Relaxed structures: Ba2PtCu

Films of Ba2PtCu with (11-20) faces were cut to different thicknesses. Each has the bulk's composition, and bare surfaces. The in-plane lattice was held at the bulk's, and all atoms relaxed.

The (11-20) surface of Ba2PtCu (R3m), 4.4 Å film, relaxed in r2SCAN:
8
Lattice="8.8359 0.0605 0 -2.3396 7.4293 0 0 0 15.2227" pbc="T T F"
Cu 4.779 6.125 6.19
Ba 3.867 2.232 6.543
Ba 7.753 3.48 6.539
Pt 6.459 0.805 7.258
Pt 5.289 4.519 7.964
Ba 2.697 5.947 8.679
Ba 6.584 7.195 8.684
Cu 5.949 2.41 9.033

The (11-20) surface of Ba2PtCu (R3m), 4.4 Å film, relaxed in PBEsol:
8
Lattice="8.5643 0.0081 0 -2.3111 7.3388 0 0 0 15.2227" pbc="T T F"
Cu 4.621 5.931 6.215
Ba -1.063 3.427 6.547
Ba 3.7 2.219 6.555
Pt 6.261 0.746 7.161
Pt 5.105 4.415 8.062
Ba 2.544 5.889 8.667
Ba -2.219 7.097 8.676
Cu 5.776 2.262 9.008

The (11-20) surface of Ba2PtCu (R3m), 6.7 Å film, relaxed in r2SCAN:
12
Lattice="8.8359 0.0605 0 -2.3396 7.4293 0 0 0 17.4454" pbc="T T F"
Ba 3.87 2.48 6.475
Ba 7.605 3.664 6.472
Cu 4.91 5.728 6.571
Pt 6.494 0.699 6.672
Ba 0.006 0.045 8.723
Cu 6.065 1.977 8.723
Pt 5.319 4.469 8.723
Ba 2.591 6.235 8.723
Pt 6.494 0.699 10.774
Cu 4.91 5.728 10.874
Ba 3.87 2.48 10.97
Ba 7.605 3.664 10.973

The (11-20) surface of Ba2PtCu (R3m), 6.7 Å film, relaxed in PBEsol:
12
Lattice="8.5643 0.0081 0 -2.3111 7.3388 0 0 0 17.4454" pbc="T T F"
Ba 3.713 2.417 6.516
Ba 7.373 3.579 6.515
Cu 4.726 5.605 6.564
Pt 6.294 0.651 6.676
Ba 0.016 0.048 8.723
Cu 5.865 1.918 8.723
Pt 5.128 4.383 8.723
Ba 2.462 6.135 8.723
Pt 6.294 0.651 10.769
Ba 3.713 2.417 10.929
Ba 7.373 3.579 10.93
Cu 4.726 5.605 10.882

The (11-20) surface of Ba2PtCu (R3m), 8.9 Å film, relaxed in r2SCAN:
16
Lattice="8.8359 0.0605 0 -2.3396 7.4293 0 0 0 19.6681" pbc="T T F"
Ba 3.875 2.488 6.47
Ba 7.617 3.624 6.455
Cu 4.898 5.784 6.506
Pt 6.472 0.747 6.728
Pt 5.337 4.39 8.577
Ba 8.829 0.07 8.678
Ba 2.598 6.247 8.662
Cu 6.09 1.935 8.893
Cu 4.921 5.65 10.776
Ba 3.768 2.532 11.006
Ba 7.659 3.785 10.99
Pt 6.507 0.676 11.091
Pt 5.302 4.462 12.94
Cu 6.068 2.069 13.162
Ba 2.705 6.203 13.198
Ba 6.447 7.338 13.214

The (11-20) surface of Ba2PtCu (R3m), 8.9 Å film, relaxed in PBEsol:
16
Lattice="8.5643 0.0081 0 -2.3111 7.3388 0 0 0 19.6681" pbc="T T F"
Ba 3.71 2.42 6.515
Ba 7.393 3.545 6.505
Cu 4.713 5.671 6.519
Pt 6.268 0.707 6.744
Pt 5.149 4.293 8.579
Ba 0.011 0.013 8.689
Ba 2.464 6.14 8.674
Cu 5.893 1.868 8.907
Cu 4.737 5.537 10.761
Ba 3.62 2.471 10.994
Ba -1.144 3.682 10.979
Pt 6.304 0.623 11.089
Pt 5.112 4.376 12.924
Cu 5.869 2.002 13.149
Ba 2.555 6.089 13.154
Ba 6.238 7.214 13.164
